Computed properties of WGeSi (Pmc21)

This crystal was derived from MoGeSi (Pmc21; itself made from MoGe2 by substitution) by replacing Mo by W.

Method
The geometry is from PBEsol (VASP, 500 eV cutoff) under symmetry constraints. Values from the machine-learned potential PET-OMAD-S follow a separate relaxation.

Computing times, on virtual CPUs of a shared server
Method | k-points | One run
PBEsol (VASP) | 10×4×6 | not given
SCAN (GPAW) | 10×4×6 | 5.6 min on 8 CPUs
PET-OMAD-S | n/a | under 1 s on 1 CPU
One run is the wall time to compute the 12-atom cell from scratch, at fixed geometry with those k-points, plus any analysis of its bands, orbitals and charges, which differs between methods.

The density of states is a broadened average over interpolated bands, and can be 20% or more from the value at the Fermi level itself.

Structure
The crystal is orthorhombic (Pmc21). Its primitive cell in POSCAR format:
WGeSi
1.0
3.3853 0 0
0 8.437 0
0 0 6.2175
Si Ge W
4 4 4
Direct
0 0.3782 0.9291
0 0.6218 0.4291
0.5 0.2909 0.6391
0.5 0.7091 0.1391
0.5 0.1241 0.0631
0.5 0.8759 0.5631
0 0.2127 0.3714
0 0.7873 0.8714
0.5 0.5743 0.748
0 0.919 0.2493
0.5 0.4257 0.248
0 0.081 0.7493

Properties
Property | Method and value
Formation energy (eV/atom) | PBEsol gives −0.217, PET-OMAD-S gives −0.216
Volume per atom (Å³) | PBEsol gives 14.80, PET-OMAD-S gives 14.79
Bulk modulus (GPa) | PET-OMAD-S gives 195
Density of states within 0.4 eV of E_F (states/eV per atom) | PBEsol gives 0.12

It has no band gap in PBEsol, and the states at the Fermi level are mainly W d.

Stability
At 0 K, PET-OMAD-S finds no imaginary vibration in a supercell of 24 atoms.